Relaxed structures: Sr2MgBi2

In Sr2MgBi2, every Mg atom was replaced by Zn, Cd or Sn. Each began in the structure of Sr2MgBi2, and the atoms and the lattice relaxed within its symmetry.

Sr2MgBi2 (Cmc21), relaxed in r2SCAN+SOC:
{"group": "Cmc2_1", "cell": {"a": 4.861, "b": 18.209, "c": 8.113}, "sites": [["Bi", "4a", 0, 0.1727, 0.2517], ["Bi", "4a", 0, 0.435, 0.211], ["Mg", "4a", 0, 0.4049, 0.8429], ["Sr", "4a", 0, 0.0287, 0.9998], ["Sr", "4a", 0, 0.2025, 0.6671]]}

Sr2MgBi2 (Cmc21), relaxed in r2SCAN0:
{"group": "Cmc2_1", "cell": {"a": 4.849, "b": 18.163, "c": 8.095}, "sites": [["Bi", "4a", 0, 0.1717, 0.2529], ["Bi", "4a", 0, 0.4353, 0.2101], ["Mg", "4a", 0, 0.4054, 0.8425], ["Sr", "4a", 0, 0.0283, 0.9983], ["Sr", "4a", 0, 0.2026, 0.6687]]}

Sr2ZnBi2 (Cmc21), relaxed in r2SCAN:
{"group": "Cmc2_1", "cell": {"a": 4.775, "b": 17.828, "c": 8.003}, "sites": [["Bi", "4a", 0, 0.165, 0.2587], ["Bi", "4a", 0, 0.4316, 0.2076], ["Sr", "4a", 0, 0.0233, 0.9929], ["Sr", "4a", 0, 0.2075, 0.6721], ["Zn", "4a", 0, 0.4128, 0.8412]]}

Sr2ZnBi2 (Cmc21), relaxed in PBEsol:
{"group": "Cmc2_1", "cell": {"a": 4.759, "b": 17.627, "c": 7.801}, "sites": [["Bi", "4a", 0, 0.1651, 0.2559], ["Bi", "4a", 0, 0.4302, 0.2085], ["Sr", "4a", 0, 0.0213, 0.9922], ["Sr", "4a", 0, 0.208, 0.679], ["Zn", "4a", 0, 0.4134, 0.8369]]}

Sr2ZnBi2 (Cmc21), relaxed in r2SCAN+SOC:
{"group": "Cmc2_1", "cell": {"a": 4.77, "b": 17.831, "c": 8.013}, "sites": [["Bi", "4a", 0, 0.1652, 0.2421], ["Bi", "4a", 0, 0.4311, 0.2911], ["Sr", "4a", 0, 0.0232, 0.5062], ["Sr", "4a", 0, 0.2079, 0.8296], ["Zn", "4a", 0, 0.4125, 0.6584]]}

Sr2ZnBi2 (Cmc21), relaxed in r2SCAN0:
{"group": "Cmc2_1", "cell": {"a": 4.746, "b": 17.821, "c": 8.003}, "sites": [["Bi", "4a", 0, 0.1652, 0.2589], ["Bi", "4a", 0, 0.4327, 0.2071], ["Sr", "4a", 0, 0.0243, 0.993], ["Sr", "4a", 0, 0.2065, 0.6719], ["Zn", "4a", 0, 0.4118, 0.8416]]}

Sr2CdBi2 (Cmc21), relaxed in r2SCAN:
{"group": "Cmc2_1", "cell": {"a": 4.879, "b": 18.264, "c": 8.024}, "sites": [["Bi", "4a", 0, 0.1735, 0.243], ["Bi", "4a", 0, 0.4313, 0.2186], ["Cd", "4a", 0, 0.4072, 0.841], ["Sr", "4a", 0, 0.0249, 0.0027], ["Sr", "4a", 0, 0.2029, 0.6671]]}

Sr2CdBi2 (Cmc21), relaxed in r2SCAN+SOC:
{"group": "Cmc2_1", "cell": {"a": 4.872, "b": 18.283, "c": 8.025}, "sites": [["Bi", "4a", 0, 0.174, 0.2418], ["Bi", "4a", 0, 0.431, 0.2198], ["Cd", "4a", 0, 0.407, 0.8414], ["Sr", "4a", 0, 0.0251, 0.0041], ["Sr", "4a", 0, 0.203, 0.6654]]}

Sr2CdBi2 (Cmc21), relaxed in r2SCAN0:
{"group": "Cmc2_1", "cell": {"a": 4.854, "b": 18.234, "c": 8.01}, "sites": [["Bi", "4a", 0, 0.1731, 0.2558], ["Bi", "4a", 0, 0.4323, 0.2829], ["Cd", "4a", 0, 0.4069, 0.6592], ["Sr", "4a", 0, 0.0254, 0.4981], ["Sr", "4a", 0, 0.2025, 0.8316]]}

Sr2SnBi2 (Cmc21), relaxed in PBEsol:
{"group": "Cmc2_1", "cell": {"a": 4.645, "b": 21.361, "c": 7.066}, "sites": [["Bi", "4a", 0, 0.1911, 0.2095], ["Bi", "4a", 0, 0.4232, 0.2172], ["Sn", "4a", 0, 0.3928, 0.8079], ["Sr", "4a", 0, 0.0343, 0.037], ["Sr", "4a", 0, 0.1922, 0.701]]}

Sr2SnBi2 (Cmc21), relaxed in r2SCAN+SOC:
{"group": "Cmc2_1", "cell": {"a": 4.648, "b": 21.828, "c": 7.203}, "sites": [["Bi", "4a", 0, 0.192, 0.2116], ["Bi", "4a", 0, 0.4236, 0.2119], ["Sn", "4a", 0, 0.3911, 0.8115], ["Sr", "4a", 0, 0.0363, 0.0379], ["Sr", "4a", 0, 0.1915, 0.6997]]}

Sr2SnBi2 (Cmc21), relaxed in r2SCAN0:
{"group": "Cmc2_1", "cell": {"a": 4.559, "b": 22.06, "c": 7.211}, "sites": [["Bi", "4a", 0, 0.1916, 0.2824], ["Bi", "4a", 0, 0.4241, 0.2967], ["Sn", "4a", 0, 0.3903, 0.6883], ["Sr", "4a", 0, 0.0373, 0.4659], ["Sr", "4a", 0, 0.1909, 0.7941]]}

Sr2CdBi2 (Cmc21), held on the lattice of Sr2MgBi2, relaxed in r2SCAN:
{"group": "Cmc2_1", "cell": {"a": 4.872, "b": 18.212, "c": 8.107}, "sites": [["Bi", "4a", 0, 0.1735, 0.2542], ["Bi", "4a", 0, 0.4314, 0.2822], ["Cd", "4a", 0, 0.4077, 0.6577], ["Sr", "4a", 0, 0.0258, 0.4971], ["Sr", "4a", 0, 0.2033, 0.8363]]}

Sr2CdBi2 (Cmc21), held on the lattice of Sr2MgBi2, relaxed in r2SCAN+SOC:
{"group": "Cmc2_1", "cell": {"a": 4.861, "b": 18.209, "c": 8.112}, "sites": [["Bi", "4a", 0, 0.174, 0.2447], ["Bi", "4a", 0, 0.431, 0.219], ["Cd", "4a", 0, 0.4074, 0.8429], ["Sr", "4a", 0, 0.0261, 0.0041], ["Sr", "4a", 0, 0.2034, 0.6618]]}

Sr2CdBi2 (Cmc21), held on the lattice of Sr2MgBi2, relaxed in r2SCAN0:
{"group": "Cmc2_1", "cell": {"a": 4.851, "b": 18.159, "c": 8.091}, "sites": [["Bi", "4a", 0, 0.1731, 0.2471], ["Bi", "4a", 0, 0.4322, 0.2164], ["Cd", "4a", 0, 0.4074, 0.842], ["Sr", "4a", 0, 0.0263, 0.002], ["Sr", "4a", 0, 0.203, 0.665]]}
